Relaxed structures: Rb5Cl4I

Films of Rb5Cl4I were cut with (010), (100) or (110) faces. Each has the bulk's composition, and bare surfaces. Indices refer to the conventional cell of the ordered crystal (C2/m). On the cubic axes of the simpler crystal in which Cl and I aren't told apart, (010) is of the type {110}, (100) is of the type {211} and (110) is of the type {321}. The in-plane lattice was held at the bulk's, and all atoms relaxed.

Rb5Cl4I (C2/m), relaxed in PBEsol (GPAW):
{"group": "C2/m", "cell": {"a": 15.66, "b": 4.714, "c": 11.608, "beta": 119.47}, "sites": [["Cl", "4i", 0.0957, 0.5, 0.8997], ["Cl", "4i", 0.2035, 0, 0.292], ["I", "2c", 0, 0, 0.5], ["Rb", "2a", 0, 0, 0], ["Rb", "4i", 0.1116, 0.5, 0.3885], ["Rb", "4i", 0.2055, 0, 0.8161]]}

The (010) surface of Rb5Cl4I (C2/m), 9.4 Å film, relaxed in r2SCAN (VASP):
40
Lattice="14.3646 -0.0031 0 -3.239 11.2871 0 0 0 20.0846" pbc="T T F"
I 7.182 -0.002 6.087
Rb 11.83 3.219 6.48
Rb -0.705 8.065 6.48
Rb 3.749 1.236 6.644
Cl 8.751 4.658 6.572
Rb 5.563 5.642 6.571
Cl 2.374 6.626 6.572
Rb 7.377 10.048 6.644
Cl 0.657 2.234 6.677
Cl 10.469 9.05 6.677
Rb 8.042 2.427 8.709
Rb 3.084 8.857 8.709
Cl 11.162 1.078 8.811
Cl 4.814 3.397 8.775
Rb 1.695 4.431 8.825
Rb 9.431 6.853 8.825
Cl 6.311 7.887 8.775
Cl -0.036 10.206 8.811
Rb 0 0 8.888
I -1.619 5.644 8.861
I 7.182 -0.002 11.223
Rb 5.563 5.642 11.197
Rb 3.868 1.211 11.259
Cl 0.748 2.245 11.309
Cl 8.766 4.561 11.274
Cl 2.36 6.723 11.274
Cl 10.377 9.039 11.309
Rb 7.257 10.073 11.259
Rb 11.886 3.212 11.376
Rb -0.76 8.072 11.376
Cl 4.906 3.408 13.408
Rb 1.814 4.406 13.44
Rb 9.312 6.878 13.44
Cl 6.219 7.876 13.408
Rb 0 0 13.513
Cl 11.176 0.981 13.513
Cl -0.051 10.304 13.513
Rb 8.097 2.42 13.605
Rb 3.029 8.864 13.605
I -1.619 5.644 13.998

The (010) surface of Rb5Cl4I (C2/m), 9.4 Å film, relaxed in PBEsol (GPAW):
40
Lattice="14.1816 0.0001 0 -3.1952 11.1593 0 0 0 20.0846" pbc="T T F"
I 7.091 0 6.127
Rb 11.692 3.193 6.533
Rb -0.706 7.966 6.533
Cl 8.646 4.6 6.607
Rb 5.493 5.58 6.618
Cl 2.34 6.559 6.607
Rb 3.712 1.217 6.69
Cl 0.659 2.213 6.711
Cl 10.327 8.946 6.711
Rb 7.275 9.942 6.69
Rb 7.937 2.395 8.711
Rb 3.049 8.764 8.711
Cl 11.02 1.074 8.817
Cl 4.753 3.36 8.782
Rb 1.674 4.388 8.825
Rb 9.312 6.771 8.825
Cl 6.233 7.799 8.782
Cl -0.034 10.085 8.817
Rb 0 0 8.886
I -1.598 5.58 8.882
I 7.091 0 11.203
Rb 5.493 5.58 11.199
Rb 3.819 1.191 11.259
Cl 0.74 2.219 11.303
Cl 8.655 4.506 11.267
Cl 2.332 6.654 11.267
Cl 10.247 8.94 11.303
Rb 7.168 9.968 11.259
Rb 11.737 3.185 11.373
Rb -0.751 7.975 11.373
Cl 4.834 3.367 13.373
Rb 1.781 4.363 13.394
Rb 9.205 6.797 13.394
Cl 6.152 7.793 13.373
Rb 0 0 13.466
Cl 11.029 0.98 13.478
Cl -0.042 10.18 13.478
Rb 7.983 2.386 13.552
Rb 3.004 8.773 13.552
I -1.598 5.58 13.957

The (100) surface of Rb5Cl4I (C2/m), 13.7 Å film, relaxed in r2SCAN (VASP):
20
Lattice="11.7426 0 0 0 4.7845 0 0 0 25.4455" pbc="T T F"
Rb 2.047 2.392 6.454
Cl 5.201 2.392 6.676
Rb 7.107 0 7.657
Cl 2.249 0 8.395
I 9.793 2.392 8.62
Rb 4.051 2.392 9.738
Rb 0.018 0 10.65
Cl 5.959 0 10.851
Rb 7.917 2.392 11.957
Cl 1.865 2.392 12.164
Cl 9.826 0 13.281
Rb 3.774 0 13.488
Cl 5.732 2.392 14.594
Rb 11.673 2.392 14.796
Rb 7.64 0 15.708
I 1.898 0 16.826
Cl 9.442 2.392 17.05
Rb 4.584 2.392 17.788
Cl 6.49 0 18.769
Rb 9.644 0 18.992

The (100) surface of Rb5Cl4I (C2/m), 13.7 Å film, relaxed in PBEsol (GPAW):
20
Lattice="11.6077 0 0 0 4.7142 0 0 0 25.4455" pbc="T T F"
Rb 2.05 2.357 6.465
Cl 5.137 2.357 6.729
Rb 7.008 0 7.73
Cl 2.172 0 8.387
I 9.632 2.357 8.697
Rb 3.965 2.357 9.749
Rb -0.001 0 10.663
Cl 5.853 0 10.86
Rb 7.808 2.357 11.958
Cl 1.845 2.357 12.168
Cl 9.711 0 13.277
Rb 3.749 0 13.487
Cl 5.703 2.357 14.586
Rb 11.557 2.357 14.783
Rb 7.592 0 15.696
I 1.925 0 16.749
Cl 9.385 2.357 17.059
Rb 4.548 2.357 17.716
Cl 6.42 0 18.717
Rb 9.507 0 18.981

The (110) surface of Rb5Cl4I (C2/m), 13.4 Å film, relaxed in r2SCAN (VASP):
30
Lattice="8.2765 -0.0073 0 -2.75 10.3682 0 0 0 25.5357" pbc="T T F"
Rb 4.666 6.202 6.477
Cl 1.219 1.308 6.712
Cl 5.368 3.48 7.618
Rb -0.044 9.198 7.578
I 1.404 6.033 7.818
Rb 6.917 0.835 8.368
Cl 5.542 8.084 8.989
Rb 2.649 2.854 9.139
Rb 6.786 5.004 9.993
Cl 1.449 10.343 10.148
Rb 2.986 7.44 10.926
Cl -0.029 2.227 11.047
Rb -1.419 9.755 11.816
Cl 4.085 4.402 11.888
Rb 5.525 1.464 12.768
I 0.012 6.652 12.768
Cl 4.216 8.895 13.647
Rb 1.443 3.549 13.72
Cl 2.803 0.709 14.488
Rb 5.314 5.857 14.61
Cl 6.852 2.953 15.387
Rb 1.515 8.293 15.543
Rb 0.125 0.081 16.397
Cl 2.758 5.213 16.547
Rb 4.133 2.093 17.168
I -1.38 7.27 17.718
Cl 2.932 9.816 17.918
Rb 0.068 4.106 17.958
Cl 1.554 1.627 18.824
Rb 3.634 7.095 19.058

The (110) surface of Rb5Cl4I (C2/m), 13.4 Å film, relaxed in PBEsol (GPAW):
30
Lattice="8.177 -0.0004 0 -2.7084 10.2392 0 0 0 25.5357" pbc="T T F"
Rb 4.589 6.156 6.554
Cl 1.216 1.3 6.771
Rb -0.045 9.085 7.646
Cl 5.314 3.473 7.663
I 1.388 5.967 7.874
Rb 6.842 0.857 8.405
Cl 5.471 7.998 9.022
Rb 2.627 2.831 9.165
Rb 6.71 4.958 10.026
Cl 1.441 10.227 10.17
Rb 2.947 7.353 10.94
Cl -0.024 2.204 11.062
Rb -1.395 9.635 11.834
Cl 4.043 4.358 11.902
Rb 5.46 1.451 12.768
I 0.017 6.571 12.768
Cl 4.169 8.783 13.633
Rb 1.43 3.506 13.702
Cl 2.767 0.698 14.473
Rb 5.265 5.788 14.596
Cl 6.771 2.914 15.366
Rb 1.502 8.183 15.51
Rb 0.116 0.071 16.371
Cl 2.741 5.143 16.514
Rb 4.078 2.045 17.131
I -1.354 7.174 17.662
Rb 0.079 4.056 17.89
Cl 2.898 9.667 17.873
Cl 1.527 1.602 18.765
Rb 3.623 6.985 18.981
